Magnetic moments of NdCo4Ga (P6/mmm)

The starting structure is Materials Project mp-1210011.

VASP relaxed the atoms and the lattice in PBE, with PBE PAW potentials (Co, Ga_d, Nd_3), a 520 eV cutoff, Gaussian smearing of 0.1 eV and 4×4×7 k-points along the computed cell's own vectors. The spins are collinear and spin–orbit coupling is left out, so no moment has an orbital part. An atom's moment is the part within a sphere round it, so the atoms' moments needn't add up to the cell's. In a test, such moments on V to Ni lay typically 0.2 to 0.4 μB from measured ordered moments. In a test, a search of spin orders like the one below ended with antiparallel spins for three in four known antiferromagnets, and with parallel ones for seven in eight ferromagnets.

Computing times, on virtual CPUs of a shared server
Method | k-points | Work | Runs | Total CPU time
PBE (VASP) | 4×4×7 | 1 cell of 18 atoms, relaxed | 4 | 5.1 h
A total includes any relaxation, mostly from another method's geometry, and further runs for band edges, spin states, other properties or references, whose cells and meshes can differ.

The 4f electrons of Nd are frozen in the core, as in Nd³⁺, so no computed moment includes theirs. By Hund's rules the free ion has 3.27 μB, from spin and orbit together, and a crystal's field can lower that. The PBE formation energy is against the pure elements, each relaxed by the same method, and has no fitted corrections. In a test on known compounds, such values lay typically 0.05 eV per atom from measured enthalpies, and over 0.18 in one case of ten. It doesn't show whether the crystal is stable against other compounds.

Property | Method and value
Net spin moment of the 18-atom cell, without the 4f electrons of Nd | PBE gives 12.88 μB
Formation energy | PBE gives −0.194 eV/atom
Volume | PBE gives 14.69 Å³ per atom

In PBE the state given has parallel spins, and no gap or one of under 0.1 eV. Its spins started with sizes of 2.5 μB on Co. The crystal was first relaxed from a start with parallel spins, and two other patterns of signs were then tried at that geometry. The first state is the one given. The nearest other had antiparallel spins that don't cancel, with a net moment of 1.27 μB for this cell, and lay 99 meV per atom of Co above it. An order that wasn't tried may lie lower. The relaxation kept the symmetry of the atoms and their starting spins. Any distortions of under 0.02 Å were then averaged out.

The crystal is hexagonal, P6/mmm (No. 191), with a = 8.719 Å, c = 4.018 Å. These and the sites are of the conventional cell, and the computed one has 18 atoms.

Element | Site | Position | Spin moment in PBE, without the 4f electrons of Nd (μB)
Co | 6m | 0.1608, 0.3217, 1/2 | 1.22
Co | 6j | 0, 0.3245, 0 | 1.16
Ga | 3g | 0, 1/2, 1/2 | −0.06
Nd | 2c | 1/3, 2/3, 0 | −0.16
Nd | 1a | 0, 0, 0 | −0.17